Relaxed structures: ZrN

One point defect at a time was put into ZrN: N vacancy; N interstitial; O interstitial. The perfect cell has 36 atoms. Its lattice was held, and the atoms relaxed.

ZrN (P63/mmc), relaxed in PBEsol (Quantum ESPRESSO):
{"group": "P6_3/mmc", "cell": {"a": 3.163, "c": 5.437}, "sites": [["N", "2a", 0, 0, 0], ["Zr", "2c", "1/3", "2/3", 0.25]]}

A neutral N vacancy in ZrN (P63/mmc), 36-atom cell, relaxed in PBEsol (Quantum ESPRESSO):
{"group": "R-3m", "cell": {"a": 9.489, "c": 16.312}, "sites": [["N", "3b", 0, 0, 0.5], ["N", "6c", 0, 0, 0.1616], ["N", "6c", 0, 0, 0.3325], ["N", "18f", 0, 0.334, 0], ["N", "18g", 0, 0.3327, 0.5], ["Zr", "18h", 0.1067, 0.5533, 0.5818], ["Zr", "18h", 0.1105, 0.5553, 0.2507], ["Zr", "18h", 0.1108, 0.5554, 0.9159]]}

A neutral N interstitial in ZrN (P63/mmc), 36-atom cell, relaxed in PBEsol (Quantum ESPRESSO):
{"group": "C2/m", "cell": {"a": 12.177, "b": 9.489, "c": 7.719, "beta": 108.05}, "sites": [["N", "2a", 0, 0, 0], ["N", "4g", 0, 0.3324, 0], ["N", "4h", 0, 0.1587, 0.5], ["N", "4h", 0, 0.4292, 0.5], ["N", "4i", 0.1633, 0.5, 0.3332], ["N", "4i", 0.1669, 0, 0.8335], ["N", "8j", 0.1658, 0.3311, 0.8355], ["N", "8j", 0.1713, 0.1625, 0.3355], ["Zr", "4i", 0.0301, 0, 0.3046], ["Zr", "4i", 0.1383, 0.5, 0.0267], ["Zr", "4i", 0.1888, 0.5, 0.636], ["Zr", "8j", 0.0325, 0.3201, 0.2919], ["Zr", "8j", 0.1408, 0.1645, 0.0281], ["Zr", "8j", 0.1948, 0.1653, 0.64]]}

A neutral O interstitial in ZrN (P63/mmc), 36-atom cell, relaxed in PBEsol (Quantum ESPRESSO):
{"group": "R3m", "cell": {"a": 9.489, "c": 16.312}, "sites": [["N", "9b", 0.0805, 0.5402, 0.3838], ["N", "9b", 0.1084, 0.2167, 0.5571], ["N", "9b", 0.1099, 0.5549, 0.5553], ["N", "9b", 0.1106, 0.5553, 0.722], ["N", "9b", 0.1106, 0.2212, 0.2227], ["N", "9b", 0.1111, 0.2222, 0.389], ["O", "3a", 0, 0, 0.7723], ["Zr", "3a", 0, 0, 0.3061], ["Zr", "3a", 0, 0, 0.642], ["Zr", "3a", 0, 0, 0.9728], ["Zr", "9b", 0.2178, 0.4355, 0.4726], ["Zr", "9b", 0.2206, 0.1103, 0.139], ["Zr", "9b", 0.2219, 0.111, 0.473], ["Zr", "18c", 0.0002, 0.3354, 0.6378]]}
